Computed properties of HfZr3N4 (Pmmm)

The starting structure is that of ZrN (Fm-3m), with 1/4 of the Zr replaced by Hf in one ordered arrangement.

Method
The geometry is from r2SCAN (VASP, 520 eV cutoff) under symmetry constraints. Values from PBE (VASP) and the machine-learned potential PET-OMat-S follow a separate relaxation.

Computing times, on virtual CPUs of a shared server
Method | k-points | One run
r2SCAN (VASP) | 11×8×6 | not given
r2SCAN (GPAW) | 11×8×6 | 10 min on 8 CPUs
PBE (VASP) | 11×8×6 | not given
SCAN (VASP) | 11×8×6 | not given
PET-OMat-S | n/a | under 1 s on 1 CPU
One run is the wall time to compute the 8-atom cell from scratch, at fixed geometry with those k-points, plus any analysis of its bands, orbitals and charges, which differs between methods.

The density of states is a broadened average over interpolated bands, and can be 20% or more from the value at the Fermi level itself.

Structure
The crystal is orthorhombic (Pmmm). Its primitive cell in extended XYZ format, in Å:
8
Lattice="3.2267 0 0 0 4.5695 0 0 0 6.4718" pbc="T T T"
N 0 0 4.915
N 1.613 2.285 0
N 0 0 1.557
N 1.613 2.285 3.236
Zr 0 2.285 1.633
Zr 1.613 0 3.236
Zr 0 2.285 4.838
Hf 1.613 0 0

Properties
Formation energy (eV/atom): r2SCAN gives −1.991, PBE gives −1.762, PET-OMat-S gives −1.818
Bulk modulus (GPa): PET-OMat-S gives 240
Density of states within 0.4 eV of E_F (states/eV per atom): r2SCAN gives 0.31, PBE gives 0.32

Stability
At 0 K, PET-OMat-S finds no imaginary vibration in a supercell of 32 atoms.